Crystal record: ZrRh2 (Fd-3m)

This crystal was built from ZrCo2 (Fd-3m) by replacing Co by Rh.

Method
r2SCAN: meta-GGA DFT (VASP), gave the structure
HSE06: hybrid DFT (VASP), at the r2SCAN geometry
PBEsol: plane-wave DFT (VASP), relaxed for itself
MACE-MPA-0: machine-learned potential, relaxed for itself

Computing times, on virtual CPUs of a shared Intel Xeon server
Method | k-points | One run
r2SCAN (VASP) | 9×9×9 | not given
r2SCAN (GPAW) | 9×9×9 | 2 min on 6 CPUs
PBEsol (VASP) | 9×9×9 | not given
rSCAN (GPAW) | 9×9×9 | 5.1 min on 2 CPUs
TM (VASP) | 9×9×9 | not given
HSE06 (VASP) | 8×8×8 | not given
HSE12s (VASP) | 8×8×8 | not given
MACE-MPA-0 | n/a | under 1 s on 1 CPU
PBEsol+DMFT (w2dynamics) | 14×14×14 | not given
One run is the wall time to compute the 6-atom cell from scratch, at fixed geometry with those k-points, plus any analysis of its bands, orbitals and charges, which differs between methods. HSE06 (VASP) takes its exact exchange from every second k-point along each axis. DMFT's k-points and times are for primitive cells, which can have fewer atoms, and one run covers its bands and all the iterations of its loop.

A machine-learned potential finds that this structure, once disturbed, distorts and gains at least 38 meV per atom. HSE06 tends to make a metal's bands too wide and its moments too large, so a GGA is often nearer to measurement. The density of states is a broadened average over interpolated bands, and can be 20% or more from the value at the Fermi level itself.

Structure
The crystal is cubic (Fd-3m). Its primitive cell in extended XYZ format, in Å:
6
Lattice="0 3.6644 3.6644 3.6644 0 3.6644 3.6644 3.6644 0" pbc="T T T"
Rh 0.916 0.916 0.916
Rh 0.916 2.748 2.748
Rh 2.748 2.748 0.916
Rh 2.748 0.916 2.748
Zr 5.497 5.497 5.497
Zr 3.664 3.664 3.664

Properties
Formation energy (eV/atom): r2SCAN gives −0.652, PBEsol gives −0.614, MACE-MPA-0 gives −0.615
Volume per atom (Å³): r2SCAN gives 16.40, PBEsol gives 16.06, MACE-MPA-0 gives 16.72
Bulk modulus (GPa): PBEsol gives 224, MACE-MPA-0 gives 171
Density of states at E_F (states/eV per atom): r2SCAN gives 0.99, HSE06 gives 0.78, PBEsol gives 1.03
Shear modulus (GPa): PBEsol gives 103, MACE-MPA-0 gives 63
Debye temperature from elasticity (K): PBEsol gives 418, MACE-MPA-0 gives 331

It has no band gap in r2SCAN, and the states at the Fermi level are mainly Rh d and Zr d. It has none in HSE06 or HSE12s either. Dynamical mean-field theory (PBEsol+DMFT in w2dynamics; U = 4.5 eV and J = 0.67 eV on Rh d) describes the paramagnet at 600 K. Such results depend on U and J. The paramagnet is a Fermi liquid. It has a mass enhancement of 1.1 and no large unscreened d moment.

Stability
At 0 K, PBEsol finds it unstable, with imaginary vibration at the zone centre (down to 91i cm⁻¹).